Trigonal Co2NiAl4 from first principles

The starting structure is a calculated one from the Alexandria database (agm005981772).

We optimised the atoms and lattice with plane-wave r2SCAN in our DFT code, keeping the symmetry. For comparison we relaxed it with the hybrid HSE06 (our DFT code), PBEsol (our DFT code) and the machine-learned potential MACE-MPA-0.

Computing times, on virtual CPUs of a shared AMD EPYC server
Method | k-points | One run
r2SCAN (our DFT code) | 10×10×10 | 46 s on 1 CPU
r2SCAN (VASP) | 10×10×10 | not given
PBEsol (our DFT code) | 10×10×10 | 48 s on 1 CPU
LAK (VASP) | 10×10×10 | not given
HSE06 (our DFT code) | 8×8×8 | 35 s on 6 CPUs
MACE-MPA-0 | n/a | under 1 s on 1 CPU
One run is the wall time to compute the 7-atom cell from scratch, at fixed geometry with those k-points, plus any analysis of its bands, orbitals and charges, which differs between methods.

The properties listed below are for a state with no moment on Co or Ni. HSE06 tends to make a metal's bands too wide and its moments too large, so a GGA is often nearer to measurement. The density of states is a broadened average over interpolated bands, and can be 20% or more from the value at the Fermi level itself.

Property | r2SCAN | HSE06 | PBEsol | MACE-MPA-0
Formation energy (eV/atom) | −0.486 | −0.417 | −0.542 | −0.536
Volume per atom (Å³) | 12.71 | 12.56 | 12.68 | 12.91
Bulk modulus (GPa) | 159 | 162 | 156 | 152
Density of states at E_F (states/eV per atom) | 0.41 | 0.27 | 0.42 | n/a
Shear modulus (GPa) | 101 | 104 | 95 | 84
Debye temperature from elasticity (K) | 617 | 624 | 597 | 565
Highest phonon at Γ (cm⁻¹) | n/a | 391 | 384 | 338

It has no band gap in r2SCAN. It has none in HSE06 either. RPA@r2SCAN in the program VASP has no result, as it didn't converge within the allowed steps. The force field EAM has no result, as it relaxes the crystal to another structure.

At 0 K, PBEsol finds no imaginary vibration at the zone centre.

The crystal is trigonal (R-3m). Its primitive cell in POSCAR format:
Co2NiAl4
1.0
-2.002 3.4676 0
2.002 3.4676 0
-2.002 -1.1559 -6.4058
Al Co Ni
4 2 1
Direct
0.1302 0.7397 0.6095
0.8698 0.2603 0.3905
0.3838 0.2325 0.8487
0.6162 0.7675 0.1513
0.2567 0.4866 0.2299
0.7433 0.5134 0.7701
0 0 0